Monoclinic Hg5ZnSe3Te3 from first principles

This crystal was derived from Cd5ZnSe3Te3 (Cm; itself made from CdTe by substitution) by replacing Cd by Hg.

r2SCAN: meta-GGA DFT (VASP), gave the structure
PBEsol: plane-wave DFT (VASP), relaxed for itself
SevenNet-l3i5: machine-learned potential, relaxed for itself

Computing times, on virtual CPUs of a shared Intel Xeon server
Method | k-points | One run
r2SCAN (VASP) | 6×6×3 | not given
r2SCAN (GPAW) | 6×6×3 | 42 min on 8 CPUs
PBEsol (VASP) | 6×6×3 | not given
r2SCAN+rVV10 (VASP) | 6×6×3 | not given
r2SCAN0 (VASP) | 4×4×2 | not given
SevenNet-l3i5 | n/a | under 1 s on 1 CPU
One run is the wall time to compute the 12-atom cell from scratch, at fixed geometry with those k-points, plus any analysis of its bands, orbitals and charges, which differs between methods.

The crystal is monoclinic (Cm). Its primitive cell in extended XYZ format, in Å:
12
Lattice="0 -4.453 0 -8.2945 2.2265 -0.0014 2.8712 0 -10.1899" pbc="T T T"
Zn -3.037 -2.227 -5.812
Se 0.204 -2.227 -1.518
Se -3.694 0 -0.973
Se -3.31 -2.227 -8.268
Hg -4.63 0 -9.063
Hg 0.736 0 -6.172
Hg -5.708 0 -2.778
Hg -1.253 0 -2.163
Hg -0.972 -2.227 -9.668
Te 1.121 -2.227 -7.84
Te -1.791 0 -4.992
Te -5.34 -2.227 -4.446

Zn has 1 Se at 2.47 and 3 Te at 2.68 Å.

At 0 K, SevenNet-l3i5 finds no imaginary vibration in a supercell of 48 atoms.

Formation energy (eV/atom): r2SCAN gives −0.267, PBEsol gives −0.201, SevenNet-l3i5 gives −0.231
Volume per atom (Å³): r2SCAN gives 31.37, PBEsol gives 30.61, SevenNet-l3i5 gives 32.61
Bulk modulus (GPa): SevenNet-l3i5 gives 38

It has no band gap in r2SCAN.